Relaxed structures: WTiSSe3

In WTiSSe3, every Ti atom was replaced by Nb or Hf. Each began in the structure of WTiSSe3, and the atoms and the lattice relaxed within its symmetry.

WHfSSe3 (P3m1), relaxed in PBE+D3(BJ) (VASP):
{"group": "P3m1", "cell": {"a": 3.422, "c": 12.539}, "sites": [["Hf", "1c", "2/3", "1/3", 0.7411], ["S", "1b", "1/3", "2/3", 0.6176], ["Se", "1b", "1/3", "2/3", 0.8823], ["Se", "1c", "2/3", "1/3", 0.1227], ["Se", "1c", "2/3", "1/3", 0.3833], ["W", "1b", "1/3", "2/3", 0.253]]}

WNbSSe3 (P3m1), held on the lattice of WTiSSe3, relaxed in PBE+D3(BJ) (VASP):
{"group": "P3m1", "cell": {"a": 3.323, "c": 12.384}, "sites": [["Nb", "1c", "2/3", "1/3", 0.7415], ["S", "1b", "1/3", "2/3", 0.618], ["Se", "1b", "1/3", "2/3", 0.8818], ["Se", "1c", "2/3", "1/3", 0.1182], ["Se", "1c", "2/3", "1/3", 0.3876], ["W", "1b", "1/3", "2/3", 0.2529]]}
